Computed properties of RuBi4I2 (I4/m)

The starting structure is Materials Project mp-541771.

How was it computed?
The geometry is from HSE06+D3 (VASP, 450 eV cutoff) under symmetry constraints. Values from r2SCAN+D3(BJ) (VASP) and rev-vdW-DF2 (Quantum ESPRESSO) follow a separate relaxation.

Computing times, on virtual CPUs of a shared Intel Xeon server
Method | k-points | One run
HSE06+D3 (VASP) | 2×2×2 | not given
rev-vdW-DF2 (Quantum ESPRESSO) | 5×5×5 | 4.2 min on 16 CPUs
r2SCAN+D3(BJ) (VASP) | 5×5×5 | not given
One run is the wall time to compute the 14-atom cell from scratch, at fixed geometry with those k-points, plus any analysis of its bands, orbitals and charges, which differs between methods. Semilocal runs correct the energies, forces and stresses of HSE06+D3 (VASP) for a coarse k-mesh, and a single run's time leaves them out.

A machine-learned potential finds that this structure, once disturbed, distorts and gains at least 6 meV per atom. Spin-orbit coupling is left out of the properties listed below, though the crystal holds Bi and I. The formation energy's elemental references include the I2 molecule. HSE06+D3 (VASP): In tests on layered crystals, this functional mostly had a layer's own lattice within 1%, but put the layers 2 to 3% too far apart. The HSE06+D3 k-mesh is coarse, which can put its gap about 0.1 eV off.

Where are the atoms?
{"space_group": "I4/m (No. 87)", "abc_angstrom": [11.919, 11.919, 6.747], "angles": [90, 90, 90], "sites": [["Ru", "4e", 0, 0, 0.2105], ["I", "8h", 0.3501, 0.1112, 0], ["Bi", "8h", 0.0892, 0.1769, 0], ["Bi", "8h", 0.3335, 0.4373, 0]]}

What does the calculation predict?
Property | HSE06+D3 | r2SCAN+D3(BJ) | rev-vdW-DF2
Band gap (eV) | 1.05 | 0.68 | 0.38
Formation energy (eV/atom) | n/a | −0.315 | −0.300
Volume per atom (Å³) | 34.23 | 34.35 | 34.25

In HSE06+D3 the gap is nearly direct; the valence edge is mainly Ru d; the conduction edge is mainly Bi p and Ru d.

What has been measured?
The measured lattice constant a is 11.839 Å (Ruck, 1997), while HSE06+D3 gives 11.919 Å. The measured lattice constant c is 6.697 Å (Ruck, 1997), while HSE06+D3 gives 6.747 Å. The measured volume per atom is 33.52 Å³ (Ruck, 1997), while HSE06+D3 gives 34.23 Å³.